Relaxed structures: Sr2Pd4InAs3

In Sr2Pd4InAs3, one Sr atom in 6 was replaced by Na, Ca or La. All runs used one cell of 30 atoms, in which the atoms and the lattice relaxed.

Sr2Pd4InAs3 (C222), relaxed in r2SCAN:
{"group": "C222", "cell": {"a": 6.199, "b": 6.2, "c": 10.714}, "sites": [["As", "2d", 0, 0, 0.5], ["As", "4k", 0.25, 0.25, 0.1254], ["In", "2c", 0, 0.5, 0.5], ["Pd", "2a", 0, 0, 0], ["Pd", "2b", 0, 0.5, 0], ["Pd", "4k", 0.25, 0.25, 0.3573], ["Sr", "4k", 0.25, 0.25, 0.7623]]}

Sr2Pd4InAs3 (C222), relaxed in PBEsol:
{"group": "C222", "cell": {"a": 6.138, "b": 6.144, "c": 10.632}, "sites": [["As", "2d", 0, 0, 0.5], ["As", "4k", 0.25, 0.25, 0.1252], ["In", "2c", 0, 0.5, 0.5], ["Pd", "2a", 0, 0, 0], ["Pd", "2b", 0, 0.5, 0], ["Pd", "4k", 0.25, 0.25, 0.3565], ["Sr", "4k", 0.25, 0.25, 0.7618]]}

Sr2Pd4InAs3 (C222), relaxed in r2SCAN+D3(BJ)-ATM:
{"group": "C222", "cell": {"a": 6.163, "b": 6.168, "c": 10.695}, "sites": [["As", "2d", 0, 0, 0.5], ["As", "4k", 0.25, 0.25, 0.1258], ["In", "2c", 0, 0.5, 0.5], ["Pd", "2a", 0, 0, 0], ["Pd", "2b", 0, 0.5, 0], ["Pd", "4k", 0.25, 0.25, 0.3568], ["Sr", "4k", 0.25, 0.25, 0.762]]}

Sr2Pd4InAs3 (C222), relaxed in HSE06:
{"group": "C222", "cell": {"a": 6.196, "b": 6.206, "c": 10.684}, "sites": [["As", "2d", 0, 0, 0.5], ["As", "4k", 0.25, 0.25, 0.8766], ["In", "2c", 0, 0.5, 0.5], ["Pd", "2a", 0, 0, 0], ["Pd", "2b", 0, 0.5, 0], ["Pd", "4k", 0.25, 0.25, 0.644], ["Sr", "4k", 0.25, 0.25, 0.2367]]}

Na substituting for Sr in Sr2Pd4InAs3 (C222), 1 in 6, relaxed in r2SCAN:
30
Lattice="4.3643 4.3786 0 -8.7304 4.3804 0 0 0 10.6872" pbc="T T T"
Pd -0.008 0.006 0.023
Pd -2.176 2.195 0.031
Pd 2.176 2.184 0.031
Pd -4.366 4.38 0.007
Pd 0.007 4.373 0.023
As 2.182 4.379 1.327
As -6.546 4.365 1.352
As -2.185 4.395 1.352
Na 0 2.19 2.47
Sr -4.369 6.574 2.555
Sr 0.002 6.564 2.555
Pd -6.566 4.381 3.821
Pd -2.165 4.379 3.821
Pd 2.182 4.379 3.777
In -2.128 2.177 5.309
In 2.128 2.202 5.309
As -4.366 4.38 5.339
As 0.011 4.383 5.339
As 4.353 4.374 5.339
In -2.183 6.569 5.353
Pd -4.335 2.191 6.857
Pd 0 2.19 6.908
Pd -4.396 6.569 6.857
Sr -6.548 4.377 8.137
Sr -2.183 4.383 8.137
Sr 2.182 4.379 8.151
As -4.357 2.187 9.351
As 0 2.19 9.371
As -4.374 6.572 9.351
Pd -2.183 6.569 10.677

Na substituting for Sr in Sr2Pd4InAs3 (C222), 1 in 6, relaxed in PBEsol:
30
Lattice="4.3244 4.3383 0 -8.642 4.3315 0 0 0 10.6241" pbc="T T T"
Pd -0.006 0.004 0.019
Pd -2.154 2.173 0.026
Pd 2.156 2.163 0.026
Pd -4.32 4.334 0.006
Pd 0.008 4.332 0.019
As -6.479 4.318 1.342
As -2.16 4.35 1.342
As 2.163 4.337 1.322
Na 0.001 2.168 2.477
Sr -4.321 6.506 2.542
Sr 0.005 6.5 2.542
Pd -6.496 4.333 3.789
Pd -2.143 4.335 3.789
Pd 2.163 4.337 3.755
In -2.118 2.157 5.283
In 2.12 2.179 5.283
As -4.32 4.334 5.306
As 0.011 4.342 5.306
As 4.315 4.332 5.306
In -2.158 6.503 5.321
Pd -4.297 2.167 6.832
Pd -4.343 6.5 6.832
Pd 0.001 2.168 6.867
Sr -6.481 4.329 8.085
Sr -2.159 4.338 8.085
Sr 2.163 4.337 8.095
As -4.313 2.163 9.298
As 0.001 2.168 9.311
As -4.326 6.504 9.298
Pd -2.158 6.503 10.614

Na substituting for Sr in Sr2Pd4InAs3 (C222), 1 in 6, relaxed in HSE06:
30
Lattice="4.3785 4.3847 0 -8.78 4.4076 0 0 0 10.5914" pbc="T T T"
Pd 0.003 0.002 0.024
Pd -2.194 2.221 0.045
Pd -4.394 4.4 0.009
Pd -0.011 4.39 0.024
Pd -6.594 6.579 0.045
As 2.185 4.389 1.237
As -6.571 4.366 1.323
As -2.217 4.433 1.323
Na -0.004 2.196 2.433
Sr -4.391 6.598 2.534
Sr -0.018 6.587 2.534
Pd 2.185 4.389 3.676
Pd -6.609 4.418 3.795
Pd -2.179 4.382 3.795
In -2.131 2.156 5.26
In 2.123 2.236 5.26
As -4.394 4.4 5.294
As 0.013 4.392 5.289
As 4.358 4.385 5.289
In -2.205 6.592 5.313
Pd -4.351 2.199 6.799
Pd -4.437 6.601 6.799
Pd -0.004 2.196 6.87
Sr -6.584 4.404 8.063
Sr -2.204 4.396 8.063
Sr 2.185 4.389 8.107
As -4.386 2.205 9.292
As -0.004 2.196 9.33
As -4.402 6.595 9.292
Pd -2.205 6.592 10.572

Ca substituting for Sr in Sr2Pd4InAs3 (C222), 1 in 6, relaxed in r2SCAN:
30
Lattice="4.3592 4.3679 0 -8.7091 4.3586 0 0 0 10.7462" pbc="T T T"
Pd -0.007 0.014 0.021
Pd -2.163 2.18 0.021
Pd 2.166 2.185 0.021
Pd -4.353 4.362 0.005
Pd 0.01 4.351 0.021
Pd -2.173 6.546 0
As -6.543 4.367 1.361
As -2.163 4.356 1.361
As 2.181 4.366 1.365
Ca 0.002 2.182 2.482
Sr -4.351 2.186 2.562
Sr -4.355 6.537 2.562
Pd -2.13 4.347 3.83
Pd -6.576 4.377 3.83
Pd 2.181 4.366 3.817
As -0.01 0.005 5.369
In -2.147 2.173 5.357
In 2.15 2.192 5.357
As -4.353 4.362 5.356
As 0.013 4.359 5.369
In -2.173 6.546 5.367
Pd -4.339 2.186 6.902
Pd 0.002 2.182 6.937
Pd -4.367 6.537 6.902
Sr -6.531 4.356 8.191
Sr -2.175 4.367 8.191
Sr 2.181 4.366 8.195
As 0.002 2.182 9.404
As -4.357 6.548 9.397
As 0.01 6.543 9.397

Ca substituting for Sr in Sr2Pd4InAs3 (C222), 1 in 6, relaxed in PBEsol:
30
Lattice="4.3221 4.3301 0 -8.6304 4.3162 0 0 0 10.66" pbc="T T T"
Pd -0.006 0.011 0.019
Pd -2.145 2.16 0.02
Pd 2.149 2.166 0.02
Pd -4.313 4.321 0.004
Pd 0.01 4.314 0.019
Pd -2.152 6.486 0
As -6.48 4.323 1.346
As -2.146 4.319 1.346
As 2.163 4.328 1.349
Sr -4.312 2.164 2.546
Ca 0.002 2.163 2.473
Sr -4.314 6.478 2.546
Pd -6.512 4.334 3.793
Pd -2.114 4.307 3.793
Pd 2.163 4.328 3.782
As -0.009 0.004 5.327
In -2.133 2.153 5.317
In 2.137 2.173 5.317
As -4.313 4.321 5.313
As 0.013 4.321 5.327
In -2.152 6.486 5.324
Pd -4.303 2.165 6.857
Pd 0.002 2.163 6.883
Pd -4.323 6.477 6.857
Sr -6.472 4.315 8.121
Sr -2.154 4.327 8.121
Sr 2.163 4.328 8.124
As 0.002 2.163 9.329
As -4.316 6.488 9.325
As 0.013 6.484 9.325

Ca substituting for Sr in Sr2Pd4InAs3 (C222), 1 in 6, relaxed in HSE06:
30
Lattice="4.3543 4.3613 0 -8.7121 4.3649 0 0 0 10.73" pbc="T T T"
Pd -0.007 0.012 0.022
Pd -2.168 2.183 0.021
Pd 2.167 2.18 0.021
Pd -4.357 4.364 0.004
Pd 0.005 4.351 0.022
Pd -2.18 6.544 -0.001
As -6.543 4.367 1.34
As -2.171 4.36 1.34
As 2.177 4.362 1.338
Sr -4.354 2.19 2.548
Ca -0.001 2.181 2.464
Sr -4.36 6.537 2.548
Pd -2.134 4.345 3.812
Pd -6.579 4.383 3.812
Pd 2.177 4.362 3.791
In -2.146 2.17 5.35
In 2.145 2.192 5.35
As -0.01 0.007 5.359
As -4.357 4.364 5.351
As 0.009 4.355 5.359
In -2.18 6.544 5.36
Pd -4.34 2.189 6.905
Pd -0.001 2.181 6.944
Pd -4.374 6.539 6.905
Sr -6.535 4.361 8.19
Sr -2.179 4.367 8.19
Sr 2.177 4.362 8.197
As -0.001 2.181 9.413
As -4.361 6.549 9.401
As 0.002 6.54 9.401

La substituting for Sr in Sr2Pd4InAs3 (C222), 1 in 6, relaxed in r2SCAN:
30
Lattice="4.3727 4.3824 0 -8.7368 4.3738 0 0 0 10.7309" pbc="T T T"
Pd 0.004 0.01 0.008
Pd -2.167 2.19 0.01
Pd 2.17 2.19 0.01
Pd -4.367 4.377 0.002
Pd -0.001 4.37 0.008
Pd -2.181 6.568 0
As -6.564 4.387 1.359
As -2.17 4.366 1.359
As 2.188 4.381 1.367
Sr -4.369 2.202 2.548
La 0.001 2.19 2.516
Sr -4.365 6.551 2.548
Pd -6.593 4.393 3.832
Pd -2.141 4.36 3.832
Pd 2.188 4.381 3.829
As -0.008 0.011 5.367
In -2.184 2.181 5.365
In 2.187 2.198 5.365
As -4.367 4.377 5.352
As 0.011 4.368 5.367
In -2.181 6.568 5.351
Pd -4.369 2.192 6.891
Pd 0.001 2.19 6.899
Pd -4.365 6.561 6.891
Sr -6.55 4.373 8.184
Sr -2.184 4.381 8.184
Sr 2.188 4.381 8.188
As 0.001 2.19 9.379
As -4.369 6.57 9.378
As 0.008 6.566 9.378

La substituting for Sr in Sr2Pd4InAs3 (C222), 1 in 6, relaxed in PBEsol:
30
Lattice="4.333 4.3404 0 -8.6533 4.3276 0 0 0 10.6471" pbc="T T T"
Pd 0 0.013 0.008
Pd -2.145 2.162 0.01
Pd 2.149 2.174 0.01
Pd -4.325 4.332 0.002
Pd 0.005 4.323 0.008
Pd -2.158 6.502 0.004
As -6.502 4.344 1.342
As -2.147 4.32 1.342
As 2.169 4.338 1.355
Sr -4.327 2.178 2.533
La 0.002 2.168 2.513
Sr -4.322 6.486 2.533
Pd -6.526 4.346 3.792
Pd -2.123 4.318 3.792
Pd 2.169 4.338 3.794
As -0.006 0.011 5.323
In -2.166 2.161 5.323
In 2.171 2.175 5.323
As -4.325 4.332 5.309
As 0.01 4.326 5.323
In -2.158 6.502 5.309
Pd -4.329 2.169 6.849
Pd 0.002 2.168 6.847
Pd -4.32 6.495 6.849
Sr -6.487 4.328 8.116
Sr -2.162 4.336 8.116
Sr 2.169 4.338 8.116
As 0.002 2.168 9.302
As -4.326 6.505 9.311
As 0.01 6.499 9.311

La substituting for Sr in Sr2Pd4InAs3 (C222), 1 in 6, relaxed in r2SCAN+D3(BJ)-ATM:
30
Lattice="4.3499 4.3591 0 -8.6871 4.3464 0 0 0 10.7137" pbc="T T T"
Pd 0.003 0.009 0.007
Pd -2.156 2.175 0.009
Pd 2.16 2.179 0.009
Pd 0.001 4.346 0.007
Pd -4.341 4.351 0.002
Pd -2.166 6.53 0.001
As -2.157 4.341 1.359
As -6.526 4.36 1.359
As 2.177 4.357 1.368
Sr -4.344 2.188 2.547
La 0.002 2.177 2.517
Sr -4.338 6.513 2.547
Pd -2.129 4.336 3.82
Pd -6.554 4.365 3.82
Pd 2.177 4.357 3.82
As -4.341 4.351 5.342
In -2.166 6.53 5.343
As -0.007 0.01 5.361
In -2.172 2.169 5.357
In 2.176 2.185 5.357
As 0.011 4.345 5.361
Pd -4.345 2.179 6.886
Pd 0.002 2.177 6.893
Pd -4.338 6.522 6.886
Sr -6.513 4.346 8.168
Sr -2.17 4.355 8.168
Sr 2.177 4.357 8.171
As 0.002 2.177 9.36
As -4.343 6.531 9.36
As 0.01 6.529 9.36

La substituting for Sr in Sr2Pd4InAs3 (C222), 1 in 6, relaxed in HSE06:
30
Lattice="4.3606 4.3768 0 -8.7244 4.38 0 0 0 10.7174" pbc="T T T"
Pd -2.174 2.196 0.008
Pd 2.173 2.182 0.008
Pd -8.719 4.381 0.007
Pd -4.363 4.379 0.004
Pd -0.006 4.377 0.007
Pd -2.182 6.567 0.002
As -6.561 4.395 1.343
As -2.164 4.363 1.343
As 2.18 4.377 1.352
Sr -4.36 2.207 2.535
La -0.001 2.189 2.482
Sr -4.365 6.551 2.535
Pd -6.589 4.398 3.815
Pd -2.137 4.36 3.815
Pd 2.18 4.377 3.815
As -4.363 4.379 5.34
In -2.182 6.567 5.341
As -0.01 0.016 5.359
In -2.168 2.183 5.356
In 2.167 2.195 5.356
As 0.009 4.361 5.359
Pd -4.357 2.2 6.888
Pd -0.001 2.189 6.927
Pd -4.368 6.558 6.888
Sr -6.543 4.375 8.186
Sr -2.183 4.383 8.186
Sr 2.18 4.377 8.189
As -0.001 2.189 9.406
As -4.365 6.571 9.378
As 0 6.564 9.378
